Trigonal BC2V6 from first principles

BC2V6 was modelled from CV2 (P-3m1) by replacing 33.3% of the C by B in an ordered pattern.

Method
VASP relaxed the cell in r2SCAN, with PBE PAW potentials (B, C, V_sv), a 520 eV cutoff, Gaussian smearing of 0.1 eV. That geometry also served for the hybrid HSE06 (VASP) and RPA@r2SCAN (VASP). A copy was also relaxed with PBEsol (Quantum ESPRESSO).

Computing times, on virtual CPUs of a shared Intel Xeon server
Method | k-points | One run
r2SCAN (VASP) | 7×7×7 | not given
r2SCAN (GPAW) | 7×7×7 | 3.1 min on 8 CPUs
PBEsol (Quantum ESPRESSO) | 7×7×7 | not given
SCAN (VASP) | 7×7×7 | not given
r2SCAN-L (VASP) | 7×7×7 | not given
HSE06 (VASP) | 6×6×6 | not given
HSE12s (VASP) | 6×6×6 | not given
RPA@r2SCAN (VASP) | n/a | not given
One run is the wall time to compute the 9-atom cell from scratch, at fixed geometry with those k-points, plus any analysis of its bands, orbitals and charges, which differs between methods. HSE06 (VASP) takes its exact exchange from every second k-point along each axis. The RPA's time for a cell covers about twenty starts of its program, on the primitive cell and several k-meshes, which count as one run.

The formation energy's elemental references include diamond-cubic C. The RPA's numerical error is about 5 meV per atom in a crystal with a clear gap and 15 in one without, or at times three times that, so it doesn't resolve smaller differences. HSE06 tends to make a metal's bands too wide and its moments too large, so a GGA is often nearer to measurement. The density of states is a broadened average over interpolated bands, and can be 20% or more from the value at the Fermi level itself.

Properties
Formation energy (eV/atom): r2SCAN gives −0.473, PBEsol gives −0.414, RPA@r2SCAN gives −0.388
Volume per atom (Å³): r2SCAN gives 10.98, PBEsol gives 10.75
Density of states within 0.4 eV of E_F (states/eV per atom): r2SCAN gives 0.67, HSE06 gives 0.45, PBEsol gives 0.74

It has no band gap in r2SCAN, and the states at the Fermi level are mainly V d. It has none in HSE06 or HSE12s either.

Stability
At 0 K, the machine-learned potential PET-MAD-S 1.6 finds no imaginary vibration in a supercell of 72 atoms. In RPA@r2SCAN (VASP), at the r2SCAN geometry, this crystal's energy of mixing from CV2 and BV2 in the P-3m1 structure is −4.5 meV/atom.

Structure
The crystal is trigonal (R-3). Its primitive cell in fractional coordinates:
a, b, c = 5.018, 5.018, 5.38 Å; α, β, γ = 117.79°, 117.79°, 60°
B 0 0 0
C 0.3333 0.3333 0.9998
C 0.6667 0.6667 0.0002
V 0.4263 0.7463 0.2588
V 0.7463 0.0862 0.2588
V 0.0862 0.4263 0.2588
V 0.2537 0.9138 0.7412
V 0.5737 0.2537 0.7412
V 0.9138 0.5737 0.7412